Relaxed structures: ZnCdTe2

In ZnCdTe2, every Cd atom was replaced by Ge or Hg. Each began in the structure of ZnCdTe2, and the atoms and the lattice relaxed within its symmetry.

ZnCdTe2 (P4/mmm), unstable to distortion according to a learned potential, relaxed in PBE (VASP):
{"group": "P4/mmm", "cell": {"a": 4.222, "c": 5.976}, "sites": [["Cd", "1a", 0, 0, 0], ["Te", "1b", 0, 0, 0.5], ["Te", "1c", 0.5, 0.5, 0], ["Zn", "1d", 0.5, 0.5, 0.5]]}

ZnGeTe2 (P4/mmm), unstable to distortion according to a learned potential, relaxed in PBE (VASP):
{"group": "P4/mmm", "cell": {"a": 4.169, "c": 5.869}, "sites": [["Ge", "1a", 0, 0, 0], ["Te", "1b", 0, 0, 0.5], ["Te", "1c", 0.5, 0.5, 0], ["Zn", "1d", 0.5, 0.5, 0.5]]}

ZnHgTe2 (P4/mmm), unstable to distortion according to a learned potential, relaxed in r2SCAN (VASP) (doubtful):
{"group": "P4/mmm", "cell": {"a": 4.208, "c": 5.888}, "sites": [["Hg", "1a", 0, 0, 0], ["Te", "1b", 0, 0, 0.5], ["Te", "1c", 0.5, 0.5, 0], ["Zn", "1d", 0.5, 0.5, 0.5]]}

ZnHgTe2 (P4/mmm), unstable to distortion according to a learned potential, relaxed in PBE (VASP):
{"group": "P4/mmm", "cell": {"a": 4.241, "c": 5.936}, "sites": [["Hg", "1a", 0, 0, 0], ["Te", "1b", 0, 0, 0.5], ["Te", "1c", 0.5, 0.5, 0], ["Zn", "1d", 0.5, 0.5, 0.5]]}

ZnGeTe2 (P4/mmm), held on the lattice of ZnCdTe2, relaxed in r2SCAN (VASP):
{"group": "P4/mmm", "cell": {"a": 4.192, "c": 5.941}, "sites": [["Ge", "1a", 0, 0, 0], ["Te", "1b", 0, 0, 0.5], ["Te", "1c", 0.5, 0.5, 0], ["Zn", "1d", 0.5, 0.5, 0.5]]}

ZnGeTe2 (P4/mmm), held on the lattice of ZnCdTe2, relaxed in PBEsol (Quantum ESPRESSO):
{"group": "P4/mmm", "cell": {"a": 4.137, "c": 5.848}, "sites": [["Ge", "1a", 0, 0, 0], ["Te", "1b", 0, 0, 0.5], ["Te", "1c", 0.5, 0.5, 0], ["Zn", "1d", 0.5, 0.5, 0.5]]}

ZnGeTe2 (P4/mmm), held on the lattice of ZnCdTe2, relaxed in PBE (VASP):
{"group": "P4/mmm", "cell": {"a": 4.222, "c": 5.976}, "sites": [["Ge", "1a", 0, 0, 0], ["Te", "1b", 0, 0, 0.5], ["Te", "1c", 0.5, 0.5, 0], ["Zn", "1d", 0.5, 0.5, 0.5]]}
